Crystal record: La2In2Se5S (Cm)

This crystal was derived from YInSe3 (P3m1) by replacing 16.7% of the Se by S in an ordered pattern, then replacing Y by La.

Method
The DFT code relaxed the cell in rVV10, with the DFT code's soft PAW datasets, plane waves to 420 eV, Gaussian smearing of 0.02 eV. A copy was also relaxed with the hybrid HSE06+D3(BJ) and r2SCAN+D3(BJ).

Computing times, on virtual CPUs of a shared AMD EPYC server
Method | k-points | One run
rVV10 | 6×4×6 | 2 min on 1 CPU
r2SCAN+D3(BJ) | 6×4×6 | 1.8 min on 1 CPU
r2SCAN0 | 3×2×3 | 2.2 min on 2 CPUs
HSE06+D3(BJ) | 4×3×4 | 2.6 min on 2 CPUs
One run is the wall time to compute the 10-atom cell from scratch, at fixed geometry with those k-points, plus any analysis of its bands, orbitals and charges, which differs between methods. Semilocal runs correct the energies, forces and stresses of HSE06+D3(BJ) for a coarse k-mesh, and a single run's time leaves them out.

The formation energy's elemental references include the S8 molecule. HSE06+D3(BJ): In tests on layered crystals, this functional made a layer's own lattice about 1% too small, and put the layers about 3% too close. The HSE06+D3(BJ) k-mesh is coarse, which can put its gap about 0.05 eV off. The geometry comes from the rVV10 functional, which tends to make lattice constants too large, by up to about 3%.

Structure
data_La2In2Se5S
_symmetry_space_group_name_H-M 'Cm'
_symmetry_Int_Tables_number 8
_cell_length_a 19.935
_cell_length_b 4.396
_cell_length_c 7.617
_cell_angle_alpha 90
_cell_angle_beta 112.46
_cell_angle_gamma 90
loop_
_atom_site_label
_atom_site_fract_x
_atom_site_fract_y
_atom_site_fract_z
S1 0.7261 0 0.7253
Se1 0.2166 0 0.2156
Se2 0.4134 0 0.7504
Se3 0.9131 0 0.2443
Se4 0.5884 0 0.2598
Se5 0.0887 0 0.752
La1 0.0106 0 0.0105
La2 0.5071 0 0.5086
In1 0.2714 0 0.6097
In2 0.7713 0 0.0971

Properties
Method | Band gap (eV) | Formation energy (eV/atom) | Volume per atom (Å³) | Bulk modulus (GPa)
rVV10 | 0.32 | −1.187 | 30.84 | 38
HSE06+D3(BJ) | 0.98 | −1.367 | 28.59 | n/a
r2SCAN+D3(BJ) | 0.54 | −1.417 | 30.05 | 34

In rVV10 the gap is indirect; the valence edge is mainly Se p. r2SCAN0 typically makes a semiconductor's gap 0.7 eV too wide. The hybrid r2SCAN0 in a DFT program disagrees on the band gap, giving 1.67 eV.

Stability
At 0 K, rVV10 finds no imaginary vibration at the zone centre.